MgW4AlC2 (P-6m2)

MgW4AlC2 was derived from MgV4AlC2 (P-6m2) by replacing V by W.

Structure relaxed by r2SCAN in a DFT program. Relaxed separately: the hybrid HSE06.

Computing times, on virtual CPUs of a shared AMD EPYC server
Method | k-points | One run
r2SCAN | 16×16×3 | 78 s on 1 CPU
r2SCAN+SOC | 16×16×3 | 2.6 min on 1 CPU
HSE06 | 13×13×3 | 61 s on 6 CPUs
One run is the wall time to compute the 8-atom cell from scratch, at fixed geometry with those k-points, plus any analysis of its bands, orbitals and charges, which differs between methods.

The formation energy's elemental references include diamond-cubic C. The resistivity is only the part that phonons cause in a perfect, ordered crystal, by the Boltzmann equation with harmonic phonons and no thermal expansion. In tests, half of 74 compounds measured 1.1 to 2 times r2SCAN's value, or 1.2 to 2.1 times PBEsol's, in part from their defects. A quarter measured more, carbides often several times as much, and a few about a third less than was computed. Spin-orbit coupling is left out, and can matter with W: in tests with Ta, W, Re, Ir and Pt, leaving it out put the resistivity 4 to 36% low. The mean over directions is the inverse of the mean conductivity, and is near a polycrystal's value. HSE06 tends to make a metal's bands too wide and its moments too large, so a GGA is often nearer to measurement.

data_MgW4AlC2
_symmetry_space_group_name_H-M 'P-6m2'
_symmetry_Int_Tables_number 187
_cell_length_a 2.996
_cell_length_b 2.996
_cell_length_c 14.039
_cell_angle_alpha 90
_cell_angle_beta 90
_cell_angle_gamma 120
loop_
_atom_site_label
_atom_site_fract_x
_atom_site_fract_y
_atom_site_fract_z
C1 0.3333 0.6667 0.2585
Mg1 0.6667 0.3333 0
Al1 0 0 0.5
W1 0.6667 0.3333 0.3464
W2 0 0 0.172

Property | Method and value
Formation energy (eV/atom) | r2SCAN gives 0.085, HSE06 gives 0.109
Volume per atom (Å³) | r2SCAN gives 13.64, HSE06 gives 13.56
Resistivity from phonons at 300 K (mean over directions), in μΩ cm | r2SCAN gives 36.7

It has no band gap in r2SCAN, and the states at the Fermi level are mainly W d. It has none in HSE06 either.

At 0 K, r2SCAN finds no imaginary vibration in a supercell of 400 atoms. In r2SCAN it is unstable against its elements.